Tetragonal Ni5InTe from first principles

The starting structure is a calculated one from the Alexandria database (agm002295394).

Method
We optimised the atoms and lattice with plane-wave r2SCAN in our DFT code, keeping the symmetry. For comparison we relaxed it with the hybrid HSE06 (our DFT code) and PBEsol (our DFT code).

Computing times, on virtual CPUs of a shared AMD EPYC server
Method | k-points | One run
r2SCAN (our DFT code) | 10×10×6 | 69 s on 1 CPU
PBEsol (our DFT code) | 10×10×6 | 51 s on 1 CPU
OFR2 (VASP) | 10×10×6 | not given
r2SCAN+rVV10 (our DFT code) | 10×10×6 | 2.3 min on 1 CPU
HSE06 (our DFT code) | 8×8×5 | 64 s on 6 CPUs
One run is the wall time to compute the 7-atom cell from scratch, at fixed geometry with those k-points, plus any analysis of its bands, orbitals and charges, which differs between methods.

The properties listed below are for a state with no moment on Ni. The resistivity is only the part that phonons cause in a perfect, ordered crystal, by the Boltzmann equation with harmonic phonons and no thermal expansion. In tests, half of 74 compounds measured 1.1 to 2 times r2SCAN's value, or 1.2 to 2.1 times PBEsol's, in part from their defects. A quarter measured more, carbides often several times as much, and a few about a third less than was computed. The mean over directions is the inverse of the mean conductivity, and is near a polycrystal's value. HSE06 tends to make a metal's bands too wide and its moments too large, so a GGA is often nearer to measurement.

Structure
data_Ni5InTe
_symmetry_space_group_name_H-M 'P4/mmm'
_symmetry_Int_Tables_number 123
_cell_length_a 3.731
_cell_length_b 3.731
_cell_length_c 7.026
_cell_angle_alpha 90
_cell_angle_beta 90
_cell_angle_gamma 90
loop_
_atom_site_label
_atom_site_fract_x
_atom_site_fract_y
_atom_site_fract_z
Ni1 0 0 0
Ni2 0 0.5 0.2593
In1 0.5 0.5 0
Te1 0 0 0.5

Stability
At 0 K, r2SCAN finds no imaginary vibration in a supercell of 224 atoms.

Properties
Property | Method and value
Formation energy (eV/atom) | r2SCAN gives −0.023, HSE06 gives −0.096, PBEsol gives −0.061
Volume per atom (Å³) | r2SCAN gives 13.97, HSE06 gives 13.91, PBEsol gives 13.75
Resistivity from phonons at 300 K (mean over directions), in μΩ cm | r2SCAN gives 21.2, PBEsol gives 18.3
Bulk modulus (GPa) | HSE06 gives 150, PBEsol gives 159

It has no band gap in r2SCAN, and the states at the Fermi level are mainly Ni d. It has none in HSE06 either.